Relaxed structures: NbP2

Films of NbP2 with (010) faces were cut to different thicknesses. Each has the bulk's composition, and bare surfaces. The in-plane lattice was held at the bulk's, and all atoms relaxed.

The (010) surface of NbP2 (C2/m), 4.9 Å film, relaxed in r2SCAN (VASP):
18
Lattice="8.3988 -0.0105 0 -2.9036 6.9664 0 0 0 16.2413" pbc="T T F"
P 4.976 0.731 6.458
P 0.519 6.225 6.458
P 0.388 1.541 6.6
Nb 4.188 3.139 6.595
Nb 1.307 3.817 6.595
P 5.107 5.415 6.6
Nb 6.935 0.338 8.121
P 2.328 2.099 8.121
P 6.083 2.772 8.121
P -0.587 4.184 8.121
P 3.167 4.857 8.121
Nb -1.439 6.618 8.121
P 0.388 1.541 9.641
Nb 4.188 3.139 9.646
Nb 1.307 3.817 9.646
P 5.107 5.415 9.641
P 4.976 0.731 9.784
P 0.519 6.225 9.784

The (010) surface of NbP2 (C2/m), 4.9 Å film, relaxed in PBEsol (Quantum ESPRESSO):
18
Lattice="8.3589 -0.0008 0 -2.8818 6.9113 0 0 0 16.2413" pbc="T T F"
P 4.949 0.76 6.522
P 0.528 6.151 6.522
P 0.346 1.529 6.649
Nb 4.158 3.14 6.583
Nb 1.319 3.771 6.583
P 5.131 5.381 6.649
Nb 6.902 0.345 8.121
P 2.362 2.082 8.121
P 6.035 2.762 8.121
P -0.558 4.148 8.121
P 3.115 4.828 8.121
Nb -1.425 6.565 8.121
P 0.346 1.529 9.592
P 5.131 5.381 9.592
P 4.949 0.76 9.719
Nb 4.158 3.14 9.658
Nb 1.319 3.771 9.658
P 0.528 6.151 9.719

The (010) surface of NbP2 (C2/m), 6.5 Å film, relaxed in r2SCAN (VASP):
24
Lattice="8.3988 -0.0105 0 -2.9036 6.9664 0 0 0 17.862" pbc="T T F"
P 4.964 0.752 6.451
P 0.531 6.204 6.451
P 0.382 1.565 6.565
Nb 4.204 3.145 6.644
Nb 1.291 3.811 6.644
P 5.113 5.391 6.565
Nb 6.952 0.317 8.03
Nb -1.457 6.639 8.03
P 2.391 2.101 8.107
P 6.098 2.769 8.14
P -0.603 4.187 8.14
P 3.104 4.855 8.107
P 5.049 0.698 9.722
P 0.447 6.258 9.722
P 0.357 1.377 9.755
Nb 4.194 3.151 9.832
Nb 1.301 3.805 9.832
P 5.138 5.579 9.755
Nb 6.942 0.322 11.218
Nb -1.447 6.634 11.218
P 2.365 1.913 11.297
P 3.13 5.043 11.297
P 6.183 2.716 11.411
P -0.687 4.24 11.411

The (010) surface of NbP2 (C2/m), 6.5 Å film, relaxed in PBEsol (Quantum ESPRESSO):
24
Lattice="8.3589 -0.0008 0 -2.8818 6.9113 0 0 0 17.862" pbc="T T F"
P 4.944 0.768 6.532
P 0.533 6.142 6.532
P 0.355 1.557 6.608
P 5.122 5.353 6.608
Nb 4.173 3.133 6.659
Nb 1.304 3.777 6.659
Nb 6.929 0.327 8.051
P 2.392 2.066 8.128
P 6.062 2.748 8.14
P -0.585 4.162 8.14
P 3.085 4.844 8.128
Nb -1.452 6.584 8.051
P 5.035 0.706 9.722
P 0.346 1.389 9.734
P 5.131 5.522 9.734
P 0.442 6.204 9.722
Nb 4.168 3.128 9.811
Nb 1.309 3.783 9.811
Nb 6.924 0.321 11.203
Nb -1.447 6.59 11.203
P 2.383 1.898 11.254
P 6.153 2.686 11.33
P -0.676 4.224 11.33
P 3.094 5.013 11.254

The (010) surface of NbP2 (C2/m), 8.1 Å film, relaxed in r2SCAN (VASP):
30
Lattice="8.3988 -0.0105 0 -2.9036 6.9664 0 0 0 19.4827" pbc="T T F"
P 4.965 0.748 6.414
P 0.531 6.208 6.414
P 0.36 1.543 6.562
Nb 4.227 3.156 6.613
Nb 1.269 3.799 6.613
P 5.135 5.413 6.562
Nb 6.935 0.309 8.049
Nb -1.44 6.647 8.049
P 2.417 2.092 8.055
P 6.112 2.752 8.106
P -0.617 4.204 8.106
P 3.078 4.864 8.055
P 5.037 0.692 9.741
P 0.291 1.334 9.741
Nb 4.182 3.173 9.741
Nb 1.313 3.783 9.741
P 5.204 5.622 9.741
P 0.458 6.264 9.741
Nb 6.935 0.309 11.434
P 2.417 2.092 11.428
P 6.112 2.752 11.377
P -0.617 4.204 11.377
P 3.078 4.864 11.428
Nb -1.44 6.647 11.434
P 0.36 1.543 12.92
Nb 4.227 3.156 12.87
Nb 1.269 3.799 12.87
P 5.135 5.413 12.92
P 4.965 0.748 13.068
P 0.531 6.208 13.068

The (010) surface of NbP2 (C2/m), 8.1 Å film, relaxed in PBEsol (Quantum ESPRESSO):
30
Lattice="8.3589 -0.0008 0 -2.8818 6.9113 0 0 0 19.4827" pbc="T T F"
P 4.946 0.764 6.527
P 0.531 6.147 6.527
P 0.332 1.534 6.623
Nb 4.195 3.143 6.641
Nb 1.282 3.767 6.641
P 5.145 5.377 6.623
Nb 6.913 0.317 8.088
P 2.417 2.062 8.086
P 6.078 2.731 8.125
P -0.601 4.18 8.125
P 3.06 4.848 8.086
Nb -1.435 6.593 8.088
P 5.015 0.71 9.741
P 0.288 1.356 9.741
Nb 4.156 3.148 9.741
Nb 1.321 3.762 9.741
P 5.189 5.554 9.741
P 0.462 6.2 9.741
Nb 6.913 0.317 11.395
P 2.417 2.062 11.396
P 6.078 2.731 11.358
P -0.601 4.18 11.358
P 3.06 4.848 11.396
Nb -1.435 6.593 11.395
Nb 4.195 3.143 12.841
Nb 1.282 3.767 12.841
P 0.332 1.534 12.859
P 5.145 5.377 12.859
P 4.946 0.764 12.956
P 0.531 6.147 12.956

The (010) surface of NbP2 (C2/m), 9.7 Å film, relaxed in r2SCAN (VASP):
36
Lattice="8.3988 -0.0105 0 -2.9036 6.9664 0 0 0 21.1033" pbc="T T F"
P 4.964 0.755 6.411
P 0.531 6.201 6.411
P 0.368 1.544 6.551
Nb 4.221 3.162 6.611
Nb 1.274 3.794 6.611
P 5.127 5.412 6.551
Nb 6.93 0.308 8.034
Nb -1.435 6.648 8.034
P 2.428 2.094 8.059
P 6.112 2.753 8.093
P -0.617 4.202 8.093
P 3.067 4.861 8.059
P 5.021 0.713 9.715
P 0.274 1.353 9.701
P 5.222 5.603 9.701
P 0.474 6.243 9.715
Nb 4.2 3.177 9.758
Nb 1.296 3.779 9.758
Nb 6.947 0.291 11.345
Nb -1.452 6.665 11.345
P 2.474 2.125 11.402
P 6.125 2.754 11.388
P -0.63 4.202 11.388
P 3.021 4.83 11.402
P 5.034 0.714 13.011
P 0.319 1.383 13.044
P 5.176 5.572 13.044
P 0.461 6.242 13.011
Nb 4.216 3.16 13.07
Nb 1.279 3.796 13.07
Nb 6.925 0.306 14.492
Nb -1.43 6.65 14.492
P 2.379 1.934 14.552
P 3.116 5.022 14.552
P 6.182 2.713 14.692
P -0.687 4.243 14.692

The (010) surface of NbP2 (C2/m), 9.7 Å film, relaxed in PBEsol (Quantum ESPRESSO):
36
Lattice="8.3589 -0.0008 0 -2.8818 6.9113 0 0 0 21.1033" pbc="T T F"
P 4.942 0.776 6.524
P 0.535 6.134 6.524
P 0.324 1.535 6.627
Nb 4.193 3.156 6.648
Nb 1.284 3.754 6.648
P 5.153 5.376 6.627
Nb 6.904 0.314 8.08
P 2.436 2.067 8.106
P 6.075 2.73 8.126
P -0.598 4.18 8.126
P 3.041 4.843 8.106
Nb -1.427 6.596 8.08
P 5.003 0.729 9.736
P 0.269 1.372 9.71
P 5.208 5.538 9.71
P 0.474 6.181 9.736
Nb 4.172 3.155 9.771
Nb 1.305 3.755 9.771
Nb 6.925 0.299 11.332
Nb -1.448 6.611 11.332
P 2.47 2.083 11.393
P 6.094 2.725 11.367
P -0.617 4.185 11.367
P 3.008 4.828 11.393
P 5.022 0.724 12.977
P 0.302 1.388 12.997
Nb 4.193 3.14 13.024
Nb 1.284 3.77 13.024
P 5.175 5.522 12.997
P 0.455 6.186 12.977
Nb 6.905 0.298 14.456
P 2.414 1.92 14.476
P 3.063 4.99 14.476
Nb -1.428 6.612 14.456
P 6.155 2.678 14.579
P -0.678 4.232 14.579
